Relaxed structures: Hg3S2Se

In Hg3S2Se, one S atom in 8 was replaced by P or Bi. All runs used one cell of 24 atoms, in which the atoms and the lattice relaxed.

P substituting for S in Hg3S2Se (C2), 1 in 8, relaxed in PBE+D3(BJ) (VASP):
24
Lattice="0.0354 -8.2751 -0.0248 -7.269 -4.1062 0.0264 0.0306 4.1089 -9.5908" pbc="T T T"
Se -7.198 -6.309 -9.562
Se -3.584 -4.299 -9.567
Hg -1.09 -4.801 -7.957
Hg -1.113 -0.642 -7.951
Hg -4.703 -2.69 -7.893
Hg -4.863 -7.041 -7.816
S -5.411 -5.105 -6.369
S -1.776 -3.062 -6.378
P -5.475 -0.964 -6.352
S -1.801 1.094 -6.377
Hg -7.163 -2.713 -4.869
Hg -7.23 -6.995 -4.769
Hg -3.59 -4.97 -4.797
Hg -3.597 -0.835 -4.824
S -5.407 -7.118 -3.193
S -1.762 -5.139 -3.232
S -5.396 -2.986 -3.209
S -1.749 -0.959 -3.235
Hg -2.478 -6.867 -1.663
Hg -6.146 -4.731 -1.677
Hg -2.489 -2.673 -1.66
Hg -6.073 -8.874 -1.639
Se -3.636 -4.246 -0.008
Se -0.01 -2.176 -0.024

Bi substituting for S in Hg3S2Se (C2), 1 in 8, spin-polarized, relaxed in PBE+D3(BJ) (VASP) (doubtful):
24
Lattice="0.0845 -8.3978 0.0149 -7.4041 -4.1248 0.0512 0.0135 4.2152 -9.6725" pbc="T T T"
Se -0.015 2.032 -9.645
Hg -4.721 -2.76 -8.053
Hg -4.761 -6.827 -8.032
Hg -1.157 -4.768 -8.043
Hg -1.091 -0.603 -7.995
S -5.458 -5.141 -6.393
S -1.83 -3.061 -6.408
Bi -5.743 -0.825 -6.357
S -1.796 1.093 -6.389
Hg -3.647 -5.031 -4.813
Hg 0.013 1.196 -4.778
Hg -0.052 -2.85 -4.75
Hg -3.529 -0.799 -4.731
S -5.576 -7.154 -3.153
S -1.824 -5.197 -3.248
S -5.539 -3.029 -3.167
S -1.63 -0.993 -3.188
Hg -2.494 -6.927 -1.675
Hg -6.232 -8.933 -1.632
Hg -6.23 -4.768 -1.579
Hg -2.432 -2.726 -1.632
Se -3.598 -8.569 -0.082
Se 0.057 -6.359 0.007
Se -3.676 -4.257 0.015
